Crystal record: CaTi2Se5 (C2)

CaTi2Se5 was built from BaTi2O5 (C2) by replacing Ba by Ca, then replacing O by Se.

Method
The DFT code relaxed the cell in r2SCAN, with the DFT code's soft PAW datasets, plane waves to 500 eV, Gaussian smearing of 0.1 eV. A copy was also relaxed with PBEsol and the machine-learned potential MACE-MPA-0.

Computing times, on virtual CPUs of a shared Intel Xeon server
Method | k-points | One run
r2SCAN | 6×6×3 | 3.7 min on 8 CPUs
PBEsol | 6×6×3 | 2.2 min on 4 CPUs
r2SCAN+rVV10 | 6×6×3 | 6.1 min on 12 CPUs
HSE06 | 6×6×3 | 5.3 min on 16 CPUs
MACE-MPA-0 | n/a | under 1 s on 1 CPU
One run is the wall time to compute the 24-atom cell from scratch, at fixed geometry with those k-points, plus any analysis of its bands, orbitals and charges, which differs between methods.

A machine-learned potential finds that this structure, once disturbed, distorts and gains at least 25 meV per atom. The density of states is a broadened average over interpolated bands, and can be 20% or more from the value at the Fermi level itself.

Structure
data_CaTi2Se5
_symmetry_space_group_name_H-M 'C2'
_symmetry_Int_Tables_number 5
_cell_length_a 21.156
_cell_length_b 5.074
_cell_length_c 11.376
_cell_angle_alpha 90
_cell_angle_beta 100.52
_cell_angle_gamma 90
loop_
_atom_site_label
_atom_site_fract_x
_atom_site_fract_y
_atom_site_fract_z
Se1 0 0.5296 0.5
Se2 0.4445 0.4995 0.2891
Se3 0.0343 0.5277 0.1642
Se4 0.3815 0.0266 0.0667
Se5 0.3291 0.0073 0.3318
Se6 0.1562 0.0006 0.1507
Se7 0.308 0.0102 0.6124
Se8 0.2653 0.5164 0.1164
Ti1 0.055 0.4551 0.7083
Ti2 0.1502 0.4696 0.1765
Ti3 0.2768 0.0225 0.1191
Ca1 0 0.0265 0
Ca2 0.1644 0.0088 0.5311

Properties
Property | Method and value
Formation energy (eV/atom) | r2SCAN gives −1.327, PBEsol gives −1.146, MACE-MPA-0 gives −1.145
Volume per atom (Å³) | r2SCAN gives 25.01, PBEsol gives 23.63, MACE-MPA-0 gives 25.44
Density of states within 0.4 eV of E_F (states/eV per atom) | r2SCAN gives 0.18, PBEsol gives 0.26

It has no band gap in r2SCAN, and the states at the Fermi level are mainly Ti d and Se p.

Stability
At 0 K, MACE-MPA-0 finds it unstable, with imaginary vibration at the zone centre (down to 46i cm⁻¹).